Relaxed structures: Ru3Ga2B2

A uniaxial stress strained Ru3Ga2B2 along [001]. Positive strain is tensile. The atoms and the rest of the lattice relaxed, so that the only stress is the imposed one.

Ru3Ga2B2 (Cmmm), +1.2% uniaxial strain along [001], relaxed in r2SCAN:
{"group": "Cmmm", "cell": {"a": 3.032, "b": 17.768, "c": 2.95}, "sites": [["B", "4j", 0, 0.277, 0.5], ["Ga", "4j", 0, 0.4199, 0.5], ["Ru", "2a", 0, 0, 0], ["Ru", "4i", 0, 0.1761, 0]]}

Ru3Ga2B2 (Cmmm), +1.2% uniaxial strain along [001], relaxed in PBEsol:
{"group": "Cmmm", "cell": {"a": 3.027, "b": 17.754, "c": 2.933}, "sites": [["B", "4j", 0, 0.277, 0.5], ["Ga", "4j", 0, 0.4197, 0.5], ["Ru", "2a", 0, 0, 0], ["Ru", "4i", 0, 0.1763, 0]]}

Ru3Ga2B2 (Cmmm), +1.2% uniaxial strain along [001], relaxed in HSE06:
{"group": "Cmmm", "cell": {"a": 3.012, "b": 17.809, "c": 2.937}, "sites": [["B", "4j", 0, 0.2772, 0.5], ["Ga", "4j", 0, 0.4205, 0.5], ["Ru", "2a", 0, 0, 0], ["Ru", "4i", 0, 0.1761, 0]]}

Ru3Ga2B2 (Cmmm), +2.4% uniaxial strain along [001], relaxed in r2SCAN:
{"group": "Cmmm", "cell": {"a": 3.021, "b": 17.674, "c": 2.985}, "sites": [["B", "4j", 0, 0.2772, 0.5], ["Ga", "4j", 0, 0.4197, 0.5], ["Ru", "2a", 0, 0, 0], ["Ru", "4i", 0, 0.1765, 0]]}

Ru3Ga2B2 (Cmmm), +2.4% uniaxial strain along [001], relaxed in PBEsol:
{"group": "Cmmm", "cell": {"a": 3.016, "b": 17.657, "c": 2.968}, "sites": [["B", "4j", 0, 0.2773, 0.5], ["Ga", "4j", 0, 0.4196, 0.5], ["Ru", "2a", 0, 0, 0], ["Ru", "4i", 0, 0.1766, 0]]}

Ru3Ga2B2 (Cmmm), +2.4% uniaxial strain along [001], relaxed in HSE06:
{"group": "Cmmm", "cell": {"a": 3.006, "b": 17.72, "c": 2.972}, "sites": [["B", "4j", 0, 0.2772, 0.5], ["Ga", "4j", 0, 0.4205, 0.5], ["Ru", "2a", 0, 0, 0], ["Ru", "4i", 0, 0.1761, 0]]}

Ru3Ga2B2 (Cmmm), +3.6% uniaxial strain along [001], relaxed in r2SCAN:
{"group": "Cmmm", "cell": {"a": 3.012, "b": 17.54, "c": 3.02}, "sites": [["B", "4j", 0, 0.2775, 0.5], ["Ga", "4j", 0, 0.4195, 0.5], ["Ru", "2a", 0, 0, 0], ["Ru", "4i", 0, 0.1772, 0]]}

Ru3Ga2B2 (Cmmm), +3.6% uniaxial strain along [001], relaxed in PBEsol:
{"group": "Cmmm", "cell": {"a": 3.007, "b": 17.528, "c": 3.003}, "sites": [["B", "4j", 0, 0.2776, 0.5], ["Ga", "4j", 0, 0.4193, 0.5], ["Ru", "2a", 0, 0, 0], ["Ru", "4i", 0, 0.1773, 0]]}

Ru3Ga2B2 (Cmmm), +3.6% uniaxial strain along [001], relaxed in HSE06:
{"group": "Cmmm", "cell": {"a": 2.999, "b": 17.615, "c": 3.007}, "sites": [["B", "4j", 0, 0.2774, 0.5], ["Ga", "4j", 0, 0.4204, 0.5], ["Ru", "2a", 0, 0, 0], ["Ru", "4i", 0, 0.1764, 0]]}

Ru3Ga2B2 (Cmmm), +3.6% uniaxial strain along [001], other dimensions held, relaxed in r2SCAN:
{"group": "Cmmm", "cell": {"a": 3.041, "b": 17.85, "c": 3.02}, "sites": [["B", "4j", 0, 0.277, 0.5], ["Ga", "4j", 0, 0.4198, 0.5], ["Ru", "2a", 0, 0, 0], ["Ru", "4i", 0, 0.1775, 0]]}

Ru3Ga2B2 (Cmmm), +3.6% uniaxial strain along [001], other dimensions held, relaxed in PBEsol:
{"group": "Cmmm", "cell": {"a": 3.035, "b": 17.843, "c": 3.003}, "sites": [["B", "4j", 0, 0.2771, 0.5], ["Ga", "4j", 0, 0.4197, 0.5], ["Ru", "2a", 0, 0, 0], ["Ru", "4i", 0, 0.1776, 0]]}

Ru3Ga2B2 (Cmmm), +3.6% uniaxial strain along [001], other dimensions held, relaxed in HSE06:
{"group": "Cmmm", "cell": {"a": 3.021, "b": 17.881, "c": 3.007}, "sites": [["B", "4j", 0, 0.2771, 0.5], ["Ga", "4j", 0, 0.4207, 0.5], ["Ru", "2a", 0, 0, 0], ["Ru", "4i", 0, 0.1768, 0]]}
